Relaxed structures: Zr2N2O

In Zr2N2O, every Zr atom was replaced by Ti or Hf. Each began in the structure of Zr2N2O, and the atoms and the lattice relaxed within its symmetry.

Zr2N2O (I4/mmm), relaxed in TM (VASP):
{"group": "I4/mmm", "cell": {"a": 4.01, "c": 11.071}, "sites": [["N", "4d", 0, 0.5, 0.25], ["O", "2a", 0, 0, 0], ["Zr", "4e", 0, 0, 0.1778]]}

Ti2N2O (I4/mmm), relaxed in TM (VASP):
{"group": "I4/mmm", "cell": {"a": 3.785, "c": 9.975}, "sites": [["N", "4d", 0, 0.5, 0.25], ["O", "2a", 0, 0, 0], ["Ti", "4e", 0, 0, 0.1827]]}

Ti2N2O (I4/mmm), held on the lattice of Zr2N2O, relaxed in TM (VASP):
{"group": "I4/mmm", "cell": {"a": 4.01, "c": 11.072}, "sites": [["N", "4d", 0, 0.5, 0.25], ["O", "2a", 0, 0, 0], ["Ti", "4e", 0, 0, 0.1775]]}
